Relaxed structures: PtPdNi2Ge4

A uniaxial stress strained PtPdNi2Ge4 along [010]. Positive strain is tensile. Indices refer to the conventional cell of the ordered crystal (Pm). The atoms and the rest of the lattice relaxed, so that the only stress is the imposed one.

PtPdNi2Ge4 (Pm), -0.75% uniaxial strain along [010], relaxed in PBEsol (VASP):
{"group": "Pm", "cell": {"a": 5.494, "b": 3.528, "c": 6.019, "beta": 90.26}, "sites": [["Ge", "1a", 0.1713, 0, 0.4123], ["Ge", "1a", 0.7074, 0, 0.0809], ["Ge", "1b", 0.2908, 0.5, 0.9176], ["Ge", "1b", 0.8293, 0.5, 0.5893], ["Ni", "1a", 0.0067, 0, 0.8087], ["Ni", "1b", 0.9936, 0.5, 0.1915], ["Pd", "1a", 0.5027, 0, 0.6946], ["Pt", "1b", 0.4982, 0.5, 0.3053]]}

PtPdNi2Ge4 (Pm), -1.5% uniaxial strain along [010], relaxed in PBEsol (VASP):
{"group": "Pm", "cell": {"a": 5.509, "b": 3.501, "c": 6.038, "beta": 90.31}, "sites": [["Ge", "1a", 0.1714, 0, 0.4134], ["Ge", "1a", 0.7075, 0, 0.0794], ["Ge", "1b", 0.2908, 0.5, 0.9191], ["Ge", "1b", 0.8293, 0.5, 0.5879], ["Ni", "1a", 0.0066, 0, 0.8089], ["Ni", "1b", 0.9936, 0.5, 0.1912], ["Pd", "1a", 0.5024, 0, 0.6947], ["Pt", "1b", 0.4985, 0.5, 0.3053]]}

PtPdNi2Ge4 (Pm), -2.25% uniaxial strain along [010], relaxed in PBEsol (VASP):
{"group": "Pm", "cell": {"a": 5.527, "b": 3.474, "c": 6.055, "beta": 90.35}, "sites": [["Ge", "1a", 0.1714, 0, 0.4146], ["Ge", "1a", 0.7075, 0, 0.078], ["Ge", "1b", 0.2908, 0.5, 0.9206], ["Ge", "1b", 0.8293, 0.5, 0.5866], ["Ni", "1a", 0.0065, 0, 0.8092], ["Ni", "1b", 0.9936, 0.5, 0.1909], ["Pd", "1a", 0.5022, 0, 0.6949], ["Pt", "1b", 0.4987, 0.5, 0.3053]]}

PtPdNi2Ge4 (Pm), -2.25% uniaxial strain along [010], other dimensions held, relaxed in PBEsol (VASP):
{"group": "Pm", "cell": {"a": 5.479, "b": 3.474, "c": 6.0, "beta": 90.21}, "sites": [["Ge", "1a", 0.1698, 0, 0.4138], ["Ge", "1a", 0.7068, 0, 0.0788], ["Ge", "1b", 0.2918, 0.5, 0.9194], ["Ge", "1b", 0.8305, 0.5, 0.588], ["Ni", "1a", 0.0077, 0, 0.8097], ["Ni", "1b", 0.9926, 0.5, 0.1903], ["Pd", "1a", 0.5032, 0, 0.694], ["Pt", "1b", 0.4976, 0.5, 0.306]]}
